Crystal record: Cu2SnP2 (P-3m1)

The starting structure is a calculated one from the Alexandria database (agm002349583).

Structure relaxed by r2SCAN in the program VASP. Also run on that structure: the hybrid HSE06 (VASP) and the hybrid HSEsol (VASP). Relaxed separately: the machine-learned potential PET-MAD-S 1.6.

Computing times, on virtual CPUs of a shared AMD EPYC server
Method | k-points | One run
r2SCAN (VASP) | 12×12×6 | not given
r2SCAN (GPAW) | 12×12×6 | 3.2 min on 4 CPUs
MS-B86bl (VASP) | 12×12×6 | not given
LAK (VASP) | 12×12×6 | not given
HSE06 (VASP) | 10×10×6 | not given
HSEsol (VASP) | 10×10×6 | not given
PET-MAD-S 1.6 | n/a | under 1 s on 1 CPU
One run is the wall time to compute the 5-atom cell from scratch, at fixed geometry with those k-points, plus any analysis of its bands, orbitals and charges, which differs between methods. HSE06 (VASP) takes its exact exchange from every second k-point along each axis. HSEsol (VASP) takes its exact exchange from every second k-point along each axis.

The formation energy's elemental references include orthorhombic P. HSE06 tends to make a metal's bands too wide and its moments too large, so a GGA is often nearer to measurement. HSEsol tends to make a metal's bands too wide and its moments too large, so a GGA is often nearer to measurement. HSEsol is HSE06's screened hybrid on PBEsol in place of PBE. The density of states is a broadened average over interpolated bands, and can be 20% or more from the value at the Fermi level itself.

The crystal is trigonal (P-3m1). Its primitive cell in fractional coordinates:
a, b, c = 3.823, 3.823, 6.623 Å; α, β, γ = 90°, 90°, 120°
P 0.3333 0.6667 0.745
P 0.6667 0.3333 0.255
Cu 0.3333 0.6667 0.3978
Cu 0.6667 0.3333 0.6022
Sn 0 0 0

Property | Method and value
Formation energy (eV/atom) | r2SCAN gives −0.004, PET-MAD-S 1.6 gives 0.001
Volume per atom (Å³) | r2SCAN gives 16.77, PET-MAD-S 1.6 gives 16.64
Bulk modulus (GPa) | PET-MAD-S 1.6 gives 90
Density of states at E_F (states/eV per atom) | r2SCAN gives 0.42, HSE06 gives 0.31, HSEsol gives 0.31

It has no band gap in r2SCAN, and the states at the Fermi level are mainly Cu d and P p. It has none in HSE06 or HSEsol either.

At 0 K, PET-MAD-S 1.6 finds no imaginary vibration in a supercell of 40 atoms.